Relaxed structures: MgTa2O6

In MgTa2O6, every Mg atom was replaced by Fe or Zn. Each began in the structure of MgTa2O6, and the atoms and the lattice relaxed within its symmetry.

FeTa2O6 (P42/mnm), spin-polarized, relaxed in PBE (GPAW):
{"group": "P4_2/mnm", "cell": {"a": 4.833, "c": 9.137}, "sites": [["Fe", "2a", 0, 0, 0], ["O", "4f", 0.19, 0.81, 0.5], ["O", "8j", 0.2072, 0.7928, 0.1774], ["Ta", "4e", 0, 0, 0.3294]]}

ZnTa2O6 (P42/mnm), relaxed in PBE (GPAW):
{"group": "P4_2/mnm", "cell": {"a": 4.799, "c": 9.252}, "sites": [["O", "4f", 0.1881, 0.8119, 0.5], ["O", "8j", 0.2049, 0.7951, 0.1777], ["Ta", "4e", 0, 0, 0.3317], ["Zn", "2a", 0, 0, 0]]}
